Relaxed structures: Cu2CdSnS4

In Cu2CdSnS4, a fraction x of the Sn atoms was replaced by Hf. Every composition used one cell of 16 atoms with 2 of these sites, and the atoms and the lattice relaxed.

Cu2CdSnS4 (Fmm2), relaxed in HSE06 (VASP):
{"group": "Fmm2", "cell": {"a": 7.945, "b": 7.948, "c": 10.905}, "sites": [["Cd", "4a", 0, 0, 0], ["Cu", "8b", 0.25, 0.25, 0.25], ["S", "8c", 0, 0.2395, 0.6364], ["S", "8d", 0.2395, 0, 0.3635], ["Sn", "4a", 0, 0, 0.5]]}

Cu4Cd2HfSnS8 (Amm2), relaxed in PBEsol (VASP) (doubtful: it relaxed to a cell whose proportions differ from the given one's by over 8%):
{"group": "Amm2", "cell": {"a": 7.826, "b": 7.832, "c": 10.766}, "sites": [["Cd", "2a", 0, 0, 0.0007], ["Cd", "2b", 0.5, 0, 0.4998], ["Cu", "8f", 0.2491, 0.2491, 0.75], ["Hf", "2a", 0, 0, 0.4991], ["S", "4c", 0.2397, 0, 0.6378], ["S", "4c", 0.2568, 0, 0.1422], ["S", "4d", 0, 0.2414, 0.3618], ["S", "4e", 0.5, 0.2427, 0.8584], ["Sn", "2b", 0.5, 0, 0.0001]]}

Cu4Cd2HfSnS8 (Amm2), relaxed in r2SCAN (VASP):
{"group": "Amm2", "cell": {"a": 7.909, "b": 7.908, "c": 10.814}, "sites": [["Cd", "2a", 0, 0, 0.0003], ["Cd", "2b", 0.5, 0, 0.5], ["Cu", "8f", 0.2492, 0.2494, 0.7502], ["Hf", "2a", 0, 0, 0.4994], ["S", "4c", 0.2387, 0, 0.6365], ["S", "4c", 0.2588, 0, 0.1402], ["S", "4d", 0, 0.2398, 0.3629], ["S", "4e", 0.5, 0.2409, 0.8601], ["Sn", "2b", 0.5, 0, 0]]}

Cu2CdHfS4 (Fmm2), relaxed in HSE06 (VASP):
{"group": "Fmm2", "cell": {"a": 7.969, "b": 7.973, "c": 10.814}, "sites": [["Cd", "4a", 0, 0, 0.0001], ["Cu", "8b", 0.25, 0.25, 0.25], ["Hf", "4a", 0, 0, 0.5], ["S", "8c", 0, 0.2386, 0.6347], ["S", "8d", 0.2386, 0, 0.3653]]}

Cu2CdHfS4 (started in Fmm2), relaxed in PBEsol (VASP) (doubtful: it relaxed to a cell whose proportions differ from the given one's by over 8%):
{"group": "I-42m", "cell": {"a": 5.533, "c": 10.713}, "sites": [["Cd", "2a", 0, 0, 0], ["Cu", "4d", 0, 0.5, 0.25], ["Hf", "2b", 0, 0, 0.5], ["S", "8i", 0.2403, 0.2403, 0.3614]]}

Cu2CdHfS4 (Fmm2), relaxed in r2SCAN (VASP):
{"group": "Fmm2", "cell": {"a": 7.912, "b": 7.919, "c": 10.757}, "sites": [["Cd", "4a", 0, 0, 0], ["Cu", "8b", 0.25, 0.25, 0.2503], ["Hf", "4a", 0, 0, 0.5], ["S", "8c", 0, 0.2391, 0.6372], ["S", "8d", 0.2391, 0, 0.3626]]}
